Relaxed structures: InSb

Films of InSb with (110) faces were cut to different thicknesses. Each has the bulk's composition, and bare surfaces. The in-plane lattice was held at the bulk's, and all atoms relaxed.

The (110) surface of InSb (F-43m), 6.9 Å film, relaxed in r2SCAN (VASP):
6
Lattice="6.5576 0 0 0 4.6369 0 0 0 17.6053" pbc="T T F"
Sb 4.963 0 6.212
In 3.526 2.318 6.937
In 6.23 0 8.803
Sb 1.383 2.318 8.803
In 3.526 2.318 10.668
Sb 4.963 0 11.393

The (110) surface of InSb (F-43m), 9.2 Å film, relaxed in r2SCAN (VASP):
8
Lattice="6.5576 0 0 0 4.6369 0 0 0 19.9079" pbc="T T F"
Sb 4.95 0 6.164
In 3.602 2.318 7.057
In 6.374 0 8.633
Sb 1.468 2.318 8.89
Sb 4.747 0 11.018
In 3.095 2.318 11.274
In 0.324 0 12.851
Sb 1.671 2.318 13.744

The (110) surface of InSb (F-43m), 11.5 Å film, relaxed in r2SCAN (VASP):
10
Lattice="6.5576 0 0 0 4.6369 0 0 0 22.2106" pbc="T T F"
Sb 5.015 0 6.192
In 3.637 2.318 7.011
In 6.381 0 8.702
Sb 1.477 2.318 8.804
Sb 4.814 0 11.105
In 3.151 2.318 11.105
Sb 1.477 2.318 13.407
In 6.381 0 13.509
In 3.637 2.318 15.2
Sb 5.015 0 16.019

The (110) surface of InSb (F-43m), 13.8 Å film, relaxed in r2SCAN (VASP):
12
Lattice="6.5576 0 0 0 4.6369 0 0 0 24.5132" pbc="T T F"
Sb 5.014 0 6.163
In 3.655 2.318 7.026
In 6.419 0 8.647
Sb 1.507 2.318 8.842
Sb 4.822 0 11.03
In 3.173 2.318 11.168
In 6.452 0 13.346
Sb 1.543 2.318 13.483
Sb 4.786 0 15.671
In 3.141 2.318 15.866
In 0.376 0 17.487
Sb 1.735 2.318 18.35
